Relaxed structures: VAl3O6

Biaxial strain was applied to VAl3O6 in the (0001) plane. Positive strain is tensile. The atoms and the rest of the lattice relaxed, so that the only stress is the imposed one.

VAl3O6 (R3), -1% biaxial strain in the (0001) plane, spin-polarized, relaxed in PBE (Quantum ESPRESSO):
{"group": "R3", "cell": {"a": 4.844, "c": 13.409}, "sites": [["Al", "3a", 0, 0, 0.3512], ["Al", "3a", 0, 0, 0.649], ["Al", "3a", 0, 0, 0.8514], ["O", "9b", 0.0224, 0.352, 0.9187], ["O", "9b", 0.0426, 0.6839, 0.415], ["V", "3a", 0, 0, 0.1473]]}

VAl3O6 (R3), -2% biaxial strain in the (0001) plane, spin-polarized, relaxed in PBE (Quantum ESPRESSO):
{"group": "R3", "cell": {"a": 4.795, "c": 13.499}, "sites": [["Al", "3a", 0, 0, 0.3504], ["Al", "3a", 0, 0, 0.6495], ["Al", "3a", 0, 0, 0.8509], ["O", "9b", 0.0217, 0.3513, 0.9188], ["O", "9b", 0.0416, 0.6835, 0.4149], ["V", "3a", 0, 0, 0.148]]}

VAl3O6 (R3), -3% biaxial strain in the (0001) plane, spin-polarized, relaxed in PBE (Quantum ESPRESSO):
{"group": "R3", "cell": {"a": 4.746, "c": 13.59}, "sites": [["Al", "3a", 0, 0, 0.3496], ["Al", "3a", 0, 0, 0.6501], ["Al", "3a", 0, 0, 0.8504], ["O", "9b", 0.021, 0.3506, 0.919], ["O", "9b", 0.0405, 0.6831, 0.4147], ["V", "3a", 0, 0, 0.1488]]}

VAl3O6 (R3), -3% biaxial strain in the (0001) plane, other dimensions held, spin-polarized, relaxed in PBE (Quantum ESPRESSO):
{"group": "R3", "cell": {"a": 4.746, "c": 13.326}, "sites": [["Al", "3a", 0, 0, 0.35], ["Al", "3a", 0, 0, 0.6495], ["Al", "3a", 0, 0, 0.8507], ["O", "9b", 0.0215, 0.3507, 0.919], ["O", "9b", 0.0421, 0.6844, 0.4151], ["V", "3a", 0, 0, 0.1477]]}
